Relaxed structures: LaTaO4

Films of LaTaO4 were cut with (001) or (110) faces. Each has the bulk's composition, and bare surfaces. Indices refer to the conventional cell of the ordered crystal (C2/m). The in-plane lattice was held at the bulk's, and all atoms relaxed.

The (001) surface of LaTaO4 (C2/m), 14.2 Å film, relaxed in PBEsol (VASP):
24
Lattice="3.9983 0 0 -1.9991 6.9776 0 0 0 26.4239" pbc="T T F"
O 0 3.96 6.793
La 1.999 5.731 8.053
Ta 0 3.125 8.426
O 0 1.172 8.592
O 1.999 3.355 8.599
O 0 5.173 8.992
O 1.999 6.059 10.536
O 0 3.002 10.584
O 1.999 0.836 10.806
Ta 0 1.096 10.881
La 0 5.276 11.382
O 0 0.943 12.727
O 0 5.032 13.697
La 0 0.699 15.042
Ta 0 4.879 15.543
O 1.999 5.139 15.617
O 0 2.973 15.84
O 0 6.894 15.888
O 0 0.803 17.432
O 1.999 2.62 17.825
O 0 4.803 17.832
Ta 0 2.85 17.998
La 1.999 0.244 18.371
O 0 2.015 19.631

The (110) surface of LaTaO4 (C2/m), 7.7 Å film, relaxed in PBEsol (VASP):
24
Lattice="7.3724 0.0011 0 -1.8831 7.0098 0 0 0 19.7852" pbc="T T F"
O 0.955 1.296 6.543
O 5.525 3.147 7.052
La 0.633 3.499 7.155
O 2.89 4.337 7.248
O -0.761 5.419 7.565
Ta 4.62 4.643 7.885
Ta 1.067 0.309 8.115
O 4.5 6.603 8.155
O 2.876 0.559 8.472
La 4.996 1.397 8.545
O 0.247 2.038 8.92
O 4.59 3.823 9.538
O -0.984 6.776 10.247
O 5.242 1.552 10.866
La 0.493 2.193 11.24
O 2.613 3.031 11.313
O -0.895 3.996 11.63
Ta 4.422 3.28 11.67
Ta -1.014 5.956 11.9
O 4.367 5.18 12.22
O 0.715 6.262 12.537
La 4.856 0.091 12.63
O -0.037 0.443 12.733
O 4.534 2.294 13.242
